Relaxed structures: HfTiTe3

Superlattices of HfTiTe3 and HfTiSe3 were built with (010) interfaces. Each has n planes of Te and then n of Se, and n was varied. Indices refer to the conventional cell of the ordered crystal (P21/m). Each stands free: its atoms and lattice relaxed, so the two kinds of layer share one in-plane lattice. The two pure crystals are given unstrained, in the same structure.

HfTiTe3 (P21/m), relaxed in PBEsol (VASP):
{"group": "P2_1/m", "cell": {"a": 6.967, "b": 3.803, "c": 9.765, "beta": 104.33}, "sites": [["Hf", "2e", 0.2193, 0.75, 0.0031], ["Te", "2e", 0.0162, 0.25, 0.8016], ["Te", "2e", 0.2373, 0.25, 0.5065], ["Te", "2e", 0.4894, 0.25, 0.1744], ["Ti", "2e", 0.3781, 0.75, 0.3554]]}
